Computed properties of NbMo5N6 (C2/m)

The starting structure is that of MoN (P6_3/mmc), with 1/6 of the Mo replaced by Nb in one ordered arrangement.

We optimised the atoms and lattice with plane-wave r2SCAN in VASP, keeping the symmetry. For comparison we relaxed it with PBEsol (VASP) and the machine-learned potential PET-OMat-S.

Computing times, on virtual CPUs of a shared server
Method | k-points | One run
r2SCAN (VASP) | 10×10×5 | not given
r2SCAN (GPAW) | 10×10×5 | 48 min on 8 CPUs
PBEsol (VASP) | 10×10×5 | not given
PET-OMat-S | n/a | under 1 s on 1 CPU
One run is the wall time to compute the 12-atom cell from scratch, at fixed geometry with those k-points, plus any analysis of its bands, orbitals and charges, which differs between methods.

A machine-learned potential finds that this structure, once disturbed, distorts and gains at least 8 meV per atom. The density of states is a broadened average over interpolated bands, and can be 20% or more from the value at the Fermi level itself. The k-mesh alone can make changes of about 3% in the density of states, so its trend here is hardly resolved.

The crystal is monoclinic (C2/m). Its primitive cell in POSCAR format:
NbMo5N6
1.0
0 -2.8652 0
2.6794 1.4326 5.6151
-7.5623 0 0.0025
N Nb Mo
6 1 5
Direct
0.3604 0.7209 0.9709
0.6396 0.2791 0.0291
0.6931 0.3862 0.6407
0.971 0.942 0.6925
0.029 0.058 0.3075
0.3069 0.6138 0.3593
0 0 0
0.8322 0.6643 0.1646
0.3295 0.659 0.6581
0.1678 0.3357 0.8354
0.6705 0.341 0.3419
0.5 0 0.5

At 0 K, PET-OMat-S finds a vibration that is very soft or unstable.

Property | r2SCAN | PBEsol | PET-OMat-S
Formation energy (eV/atom) | −0.637 | −0.739 | −0.560
Volume per atom (Å³) | 10.14 | 9.93 | 10.21
Bulk modulus (GPa) | n/a | n/a | 334
Density of states within 0.4 eV of E_F (states/eV per atom) | 0.43 | 0.44 | n/a

It has no band gap in r2SCAN, and the states at the Fermi level are mainly Mo d.